Relaxed structures: Mg4IrNiIn2

The amount of Al in Mg4IrNiIn2 was varied, by putting it in place of one Mg atom (next to 3 In, 3 Ir, 4 Mg and 1 Ni) in cells of 32 and 8 atoms. In each cell the atoms and the lattice relaxed.

Mg4IrNiIn2 (P-6m2), relaxed in r2SCAN+rVV10:
{"group": "P-6m2", "cell": {"a": 4.556, "c": 8.318}, "sites": [["In", "1c", "1/3", "2/3", 0], ["In", "1d", "1/3", "2/3", 0.5], ["Ir", "1f", "2/3", "1/3", 0.5], ["Mg", "2g", 0, 0, 0.3274], ["Mg", "2i", "2/3", "1/3", 0.1731], ["Ni", "1a", 0, 0, 0]]}

Mg4IrNiIn2 (P-6m2), relaxed in HISS:
{"group": "P-6m2", "cell": {"a": 4.563, "c": 8.314}, "sites": [["In", "1c", "1/3", "2/3", 0], ["In", "1d", "1/3", "2/3", 0.5], ["Ir", "1f", "2/3", "1/3", 0.5], ["Mg", "2g", 0, 0, 0.328], ["Mg", "2i", "2/3", "1/3", 0.1736], ["Ni", "1a", 0, 0, 0]]}

Al substituting for Mg (next to 3 In, 3 Ir, 4 Mg and 1 Ni) in Mg4IrNiIn2 (P-6m2), 6.25% Al, relaxed in r2SCAN:
{"group": "P3m1", "cell": {"a": 9.099, "c": 8.353}, "sites": [["Al", "1c", "2/3", "1/3", 0.6553], ["In", "1a", 0, 0, 0.4639], ["In", "1a", 0, 0, 0.9697], ["In", "3d", 0, 0.5, 0.0138], ["In", "3d", 0.0027, 0.5013, 0.5143], ["Ir", "1b", "1/3", "2/3", 0.4963], ["Ir", "3d", 0.3385, 0.1693, 0.504], ["Mg", "1b", "1/3", "2/3", 0.1676], ["Mg", "1b", "1/3", "2/3", 0.8196], ["Mg", "1c", "2/3", "1/3", 0.314], ["Mg", "3d", 0.1554, 0.3109, 0.6769], ["Mg", "3d", 0.1738, 0.3477, 0.3322], ["Mg", "3d", 0.3136, 0.1568, 0.176], ["Mg", "3d", 0.3564, 0.1782, 0.8275], ["Ni", "1c", "2/3", "1/3", 0.9722], ["Ni", "3d", 0.1667, 0.3334, 0.0026]]}

Al substituting for Mg (next to 3 In, 3 Ir, 4 Mg and 1 Ni) in Mg4IrNiIn2 (P-6m2), 6.25% Al, relaxed in PBEsol:
{"group": "P3m1", "cell": {"a": 9.069, "c": 8.318}, "sites": [["Al", "1c", "2/3", "1/3", 0.3452], ["In", "1b", "1/3", "2/3", 0.0315], ["In", "1b", "1/3", "2/3", 0.5326], ["In", "3d", 0.3308, 0.1654, 0.4866], ["In", "3d", 0.3336, 0.1668, 0.9865], ["Ir", "1a", 0, 0, 0.5025], ["Ir", "3d", 0.5026, 0.0052, 0.4964], ["Mg", "1a", 0, 0, 0.1793], ["Mg", "1a", 0, 0, 0.8313], ["Mg", "1c", "2/3", "1/3", 0.6885], ["Mg", "3d", 0.0207, 0.5104, 0.8241], ["Mg", "3d", 0.1598, 0.3197, 0.6682], ["Mg", "3d", 0.1769, 0.3538, 0.322], ["Mg", "3d", 0.5114, 0.0228, 0.1729], ["Ni", "1c", "2/3", "1/3", 0.0284], ["Ni", "3d", 0.1667, 0.3335, 0.9969]]}

Al substituting for Mg (next to 3 In, 3 Ir, 4 Mg and 1 Ni) in Mg4IrNiIn2 (P-6m2), 6.25% Al, relaxed in r2SCAN+rVV10:
{"group": "P3m1", "cell": {"a": 9.076, "c": 8.318}, "sites": [["Al", "1c", "2/3", "1/3", 0.6558], ["In", "1a", 0, 0, 0.463], ["In", "1a", 0, 0, 0.9693], ["In", "3d", 0.0026, 0.5013, 0.5145], ["In", "3d", 0.5, 0, 0.014], ["Ir", "1b", "1/3", "2/3", 0.4964], ["Ir", "3d", 0.3383, 0.1692, 0.5039], ["Mg", "1b", "1/3", "2/3", 0.1676], ["Mg", "1b", "1/3", "2/3", 0.8198], ["Mg", "1c", "2/3", "1/3", 0.3137], ["Mg", "3d", 0.1555, 0.3109, 0.677], ["Mg", "3d", 0.1739, 0.3477, 0.3318], ["Mg", "3d", 0.3136, 0.1568, 0.1759], ["Mg", "3d", 0.3561, 0.1781, 0.8277], ["Ni", "1c", "2/3", "1/3", 0.9728], ["Ni", "3d", 0.1667, 0.3334, 0.0025]]}

Al substituting for Mg (next to 3 In, 3 Ir, 4 Mg and 1 Ni) in Mg4IrNiIn2 (P-6m2), 6.25% Al, relaxed in HSE06:
{"group": "P3m1", "cell": {"a": 9.111, "c": 8.344}, "sites": [["Al", "1c", "2/3", "1/3", 0.6512], ["In", "1a", 0, 0, 0.4701], ["In", "1a", 0, 0, 0.9649], ["In", "3d", 0.0024, 0.5012, 0.5119], ["In", "3d", 0.5002, 0.0004, 0.0152], ["Ir", "1b", "1/3", "2/3", 0.5001], ["Ir", "3d", 0.3389, 0.1695, 0.5029], ["Mg", "1b", "1/3", "2/3", 0.1716], ["Mg", "1b", "1/3", "2/3", 0.8219], ["Mg", "1c", "2/3", "1/3", 0.3096], ["Mg", "3d", 0.1568, 0.3136, 0.6781], ["Mg", "3d", 0.1732, 0.3464, 0.3333], ["Mg", "3d", 0.3114, 0.1557, 0.1764], ["Mg", "3d", 0.3581, 0.1791, 0.8254], ["Ni", "1c", "2/3", "1/3", 0.9698], ["Ni", "3d", 0.1666, 0.3333, 0.0038]]}

Al substituting for Mg (next to 3 In, 3 Ir, 4 Mg and 1 Ni) in Mg4IrNiIn2 (P-6m2), 25% Al, relaxed in r2SCAN:
8
Lattice="2.2603 -3.9149 0 2.2603 3.9149 0 0 0 8.2528" pbc="T T T"
Ni 0 0 0.17
Mg 2.26 -1.305 1.417
Al 0 0 2.693
Ir 2.26 -1.305 4.041
In 2.26 1.305 4.17
Mg 0 0 5.547
Mg 2.26 -1.305 6.793
In 2.26 1.305 8.18

Al substituting for Mg (next to 3 In, 3 Ir, 4 Mg and 1 Ni) in Mg4IrNiIn2 (P-6m2), 25% Al, relaxed in PBEsol:
8
Lattice="2.2527 -3.9019 0 2.2527 3.9019 0 0 0 8.2216" pbc="T T T"
Ni 0 0 0.159
Mg 2.253 -1.301 1.409
Al 0 0 2.68
Ir 2.253 -1.301 4.026
In 2.253 1.301 4.147
Mg 0 0 5.537
Mg 2.253 -1.301 6.766
In 2.253 1.301 8.164

Al substituting for Mg (next to 3 In, 3 Ir, 4 Mg and 1 Ni) in Mg4IrNiIn2 (P-6m2), 25% Al, relaxed in r2SCAN+rVV10:
8
Lattice="2.2546 -3.9051 0 2.2546 3.9051 0 0 0 8.2195" pbc="T T T"
Ni 0 0 0.163
Mg 2.255 -1.302 1.408
Al 0 0 2.683
Ir 2.255 -1.302 4.024
In 2.255 1.302 4.159
Mg 0 0 5.531
Mg 2.255 -1.302 6.765
In 2.255 1.302 8.145

Al substituting for Mg (next to 3 In, 3 Ir, 4 Mg and 1 Ni) in Mg4IrNiIn2 (P-6m2), 25% Al, relaxed in HISS:
8
Lattice="2.2516 -3.8999 0 2.2516 3.8999 0 0 0 8.2437" pbc="T T T"
Ni 0 0 0.169
Mg 2.252 -1.3 1.421
Al 0 0 2.696
Ir 2.252 -1.3 4.036
In 2.252 1.3 4.154
Mg 0 0 5.54
Mg 2.252 -1.3 6.775
In 2.252 1.3 8.185

Al substituting for Mg (next to 3 In, 3 Ir, 4 Mg and 1 Ni) in Mg4IrNiIn2 (P-6m2), 25% Al, relaxed in HSE06:
8
Lattice="2.2602 -3.9147 0 2.2602 3.9147 0 0 0 8.2568" pbc="T T T"
Ni 0 0 0.168
Mg 2.26 -1.305 1.425
Al 0 0 2.695
Ir 2.26 -1.305 4.046
In 2.26 1.305 4.16
Mg 0 0 5.553
Mg 2.26 -1.305 6.784
In 2.26 1.305 8.197
